Crystal record: Lu8AsPS4 (Amm2)

This crystal was derived from Sc4AsS2 (Cmcm) by replacing 50% of the As by P in an ordered pattern, then replacing Sc by Lu.

Method
Structure relaxed by r2SCAN in the program VASP. Relaxed separately: PBEsol (VASP) and the machine-learned potential MACE-MPA-0.

Computing times, on virtual CPUs of a shared Intel Xeon server
Method | k-points | One run
r2SCAN (VASP) | 9×9×3 | not given
r2SCAN (GPAW) | 9×9×3 | 32 min on 8 CPUs
PBEsol (VASP) | 9×9×3 | not given
MS-B86bl (VASP) | 9×9×3 | not given
MACE-MPA-0 | n/a | under 1 s on 1 CPU
One run is the wall time to compute the 14-atom cell from scratch, at fixed geometry with those k-points, plus any analysis of its bands, orbitals and charges, which differs between methods.

A machine-learned potential finds that this structure, once disturbed, distorts and gains at least 17 meV per atom. The formation energy's elemental references include orthorhombic P and the S8 molecule. The density of states is a broadened average over interpolated bands, and can be 20% or more from the value at the Fermi level itself.

Structure
{"space_group": "Amm2 (No. 38)", "abc_angstrom": [12.873, 3.759, 12.293], "angles": [90, 90, 90], "sites": [["S", "4c", 0.3135, 0, 0.361], ["S", "4c", 0.1896, 0, 0.6372], ["Lu", "4c", 0.2579, 0, 0.0016], ["Lu", "2b", 0.5, 0, 0.4425], ["Lu", "2a", 0, 0, 0.5648], ["Lu", "4c", 0.1281, 0, 0.2768], ["Lu", "4c", 0.376, 0, 0.7202], ["P", "2b", 0.5, 0, 0.102], ["As", "2a", 0, 0, 0.8969]]}

Stability
At 0 K, MACE-MPA-0 finds it unstable, with imaginary vibration at the zone centre (down to 58i cm⁻¹).

Properties
Method | Formation energy (eV/atom) | Volume per atom (Å³) | Density of states within 0.4 eV of E_F (states/eV per atom)
r2SCAN | −1.626 | 21.25 | 0.47
PBEsol | −1.514 | 20.52 | 0.50
MACE-MPA-0 | −1.443 | 21.70 | n/a

It has no band gap in r2SCAN, and the states at the Fermi level are mainly Lu d.